Relaxed structures: Rh2CoAl3

One point defect at a time was put into Rh2CoAl3: Al vacancy (14-fold site); Co vacancy; Rh-on-Co antisite. The perfect cell has 24 atoms. Its lattice was held, and the atoms relaxed.

A neutral Al vacancy (14-fold site) in Rh2CoAl3 (P4/mmm), 24-atom cell, spin-polarized, relaxed in r2SCAN (our DFT code):
{"group": "I4mm", "cell": {"a": 5.888, "c": 17.478}, "sites": [["Al", "2a", 0, 0, 0.1765], ["Al", "2a", 0, 0, 0.4979], ["Al", "2a", 0, 0, 0.6733], ["Al", "2a", 0, 0, 0.8292], ["Al", "2a", 0, 0, 0.9958], ["Al", "4b", 0, 0.5, 0.1729], ["Al", "4b", 0, 0.5, 0.3287], ["Al", "4b", 0, 0.5, 0.4986], ["Co", "8c", 0.2493, 0.2493, 0.7508], ["Rh", "8c", 0.2482, 0.2482, 0.4132], ["Rh", "8c", 0.2494, 0.2494, 0.0858]]}

A neutral Al vacancy (14-fold site) in Rh2CoAl3 (P4/mmm), 24-atom cell, spin-polarized, relaxed in PBEsol (VASP):
{"group": "I4mm", "cell": {"a": 5.866, "c": 17.483}, "sites": [["Al", "2a", 0, 0, 0.1765], ["Al", "2a", 0, 0, 0.498], ["Al", "2a", 0, 0, 0.6735], ["Al", "2a", 0, 0, 0.8291], ["Al", "2a", 0, 0, 0.9958], ["Al", "4b", 0, 0.5, 0.173], ["Al", "4b", 0, 0.5, 0.3286], ["Al", "4b", 0, 0.5, 0.4985], ["Co", "8c", 0.2499, 0.2499, 0.251], ["Rh", "8c", 0.2477, 0.2477, 0.4131], ["Rh", "8c", 0.2493, 0.2493, 0.0858]]}

A neutral Al vacancy (14-fold site) in Rh2CoAl3 (P4/mmm), 24-atom cell, spin-polarized, relaxed in LDA (our DFT code):
{"group": "I4mm", "cell": {"a": 5.814, "c": 17.338}, "sites": [["Al", "2a", 0, 0, 0.1773], ["Al", "2a", 0, 0, 0.4979], ["Al", "2a", 0, 0, 0.6737], ["Al", "2a", 0, 0, 0.8288], ["Al", "2a", 0, 0, 0.9957], ["Al", "4b", 0, 0.5, 0.1732], ["Al", "4b", 0, 0.5, 0.3283], ["Al", "4b", 0, 0.5, 0.4985], ["Co", "8c", 0.2497, 0.2497, 0.7509], ["Rh", "8c", 0.2477, 0.2477, 0.413], ["Rh", "8c", 0.2493, 0.2493, 0.0859]]}

A neutral Co vacancy in Rh2CoAl3 (P4/mmm), 24-atom cell, spin-polarized, relaxed in r2SCAN (our DFT code):
{"group": "I4/mmm", "cell": {"a": 5.888, "c": 17.478}, "sites": [["Al", "8f", 0.25, 0.25, 0.25], ["Al", "16m", 0.2457, 0.2457, 0.0767], ["Co", "2b", 0, 0, 0.5], ["Co", "4c", 0, 0.5, 0], ["Rh", "4e", 0, 0, 0.1662], ["Rh", "4e", 0, 0, 0.3376], ["Rh", "8g", 0, 0.5, 0.1635]]}

A neutral Co vacancy in Rh2CoAl3 (P4/mmm), 24-atom cell, spin-polarized, relaxed in PBEsol (VASP):
{"group": "I4/mmm", "cell": {"a": 5.866, "c": 17.483}, "sites": [["Al", "8f", 0.25, 0.25, 0.25], ["Al", "16m", 0.2449, 0.2449, 0.0765], ["Co", "2b", 0, 0, 0.5], ["Co", "4c", 0, 0.5, 0], ["Rh", "4e", 0, 0, 0.1666], ["Rh", "4e", 0, 0, 0.338], ["Rh", "8g", 0, 0.5, 0.1635]]}

A neutral Co vacancy in Rh2CoAl3 (P4/mmm), 24-atom cell, spin-polarized, relaxed in LDA (our DFT code) (doubtful):
{"group": "I4/mmm", "cell": {"a": 5.814, "c": 17.338}, "sites": [["Al", "8f", 0.25, 0.25, 0.25], ["Al", "16m", 0.2451, 0.2451, 0.0763], ["Co", "2b", 0, 0, 0.5], ["Co", "4c", 0, 0.5, 0], ["Rh", "4e", 0, 0, 0.1665], ["Rh", "4e", 0, 0, 0.338], ["Rh", "8g", 0, 0.5, 0.1634]]}

A neutral Rh-on-Co antisite in Rh2CoAl3 (P4/mmm), 24-atom cell, spin-polarized, relaxed in r2SCAN (our DFT code):
{"group": "I4/mmm", "cell": {"a": 5.888, "c": 17.478}, "sites": [["Al", "8f", 0.25, 0.25, 0.25], ["Al", "16m", 0.2459, 0.2459, 0.4213], ["Co", "2b", 0, 0, 0.5], ["Co", "4c", 0, 0.5, 0], ["Rh", "2a", 0, 0, 0], ["Rh", "4e", 0, 0, 0.1653], ["Rh", "4e", 0, 0, 0.3347], ["Rh", "8g", 0, 0.5, 0.1648]]}

A neutral Rh-on-Co antisite in Rh2CoAl3 (P4/mmm), 24-atom cell, spin-polarized, relaxed in PBEsol (VASP):
{"group": "I4/mmm", "cell": {"a": 5.866, "c": 17.483}, "sites": [["Al", "8f", 0.25, 0.25, 0.25], ["Al", "16m", 0.2458, 0.2458, 0.421], ["Co", "2b", 0, 0, 0.5], ["Co", "4c", 0, 0.5, 0], ["Rh", "2a", 0, 0, 0], ["Rh", "4e", 0, 0, 0.1651], ["Rh", "4e", 0, 0, 0.3346], ["Rh", "8g", 0, 0.5, 0.1647]]}

A neutral Rh-on-Co antisite in Rh2CoAl3 (P4/mmm), 24-atom cell, spin-polarized, relaxed in LDA (our DFT code):
{"group": "I4/mmm", "cell": {"a": 5.814, "c": 17.338}, "sites": [["Al", "8f", 0.25, 0.25, 0.25], ["Al", "16m", 0.2455, 0.2455, 0.4212], ["Co", "2b", 0, 0, 0.5], ["Co", "4c", 0, 0.5, 0], ["Rh", "2a", 0, 0, 0], ["Rh", "4e", 0, 0, 0.165], ["Rh", "4e", 0, 0, 0.3346], ["Rh", "8g", 0, 0.5, 0.1646]]}
